Computed properties of La6Sb2AsBr6 (P-31m)

La6Sb2AsBr6 was built from La2PBr2 (P-3m1) by replacing P by Sb, then replacing 33.3% of the Sb by As in an ordered pattern.

Method
r2SCAN+D3(BJ): meta-GGA DFT (VASP), gave the structure
rev-vdW-DF2: plane-wave DFT (VASP), relaxed for itself
vdW-DF2: plane-wave DFT (VASP), at the r2SCAN+D3(BJ) geometry

Computing times, on virtual CPUs of a shared Intel Xeon server
Method | k-points | One run
r2SCAN+D3(BJ) (VASP) | 5×5×3 | 3.3 min on 12 CPUs
rev-vdW-DF2 (VASP) | 5×5×3 | 4.2 min on 12 CPUs
vdW-DF2 (VASP) | 5×5×3 | 5.4 min on 4 CPUs
One run is the wall time to compute the 15-atom cell from scratch, at fixed geometry with those k-points, plus any analysis of its bands, orbitals and charges, which differs between methods.

The formation energy's elemental references include the Br2 molecule. vdW-DF2 is the second nonlocal van der Waals functional, made for molecules. The density of states is a broadened average over interpolated bands, and can be 20% or more from the value at the Fermi level itself.

Properties
Property | r2SCAN+D3(BJ) | rev-vdW-DF2 | vdW-DF2
Formation energy (eV/atom) | −2.058 | −1.843 | n/a
Volume per atom (Å³) | 33.97 | 33.81 | n/a
Density of states within 0.4 eV of E_F (states/eV per atom) | 0.39 | 0.43 | 0.49

It has no band gap in r2SCAN+D3(BJ), and the states at the Fermi level are mainly La d and La f.

Stability
Its r2SCAN+D3(BJ) energy of mixing from La2SbBr2 and La2AsBr2 in the P-3m1 structure is +7 meV/atom.

Structure
The crystal is trigonal, P-31m (No. 162), with a = 7.668 Å, c = 10.007 Å. Its sites are As 1a (0, 0, 0); Sb 2c (1/3, 2/3, 0); Br 6k (0, 0.3395, 0.6468); La 6k (0, 0.3208, 0.1775).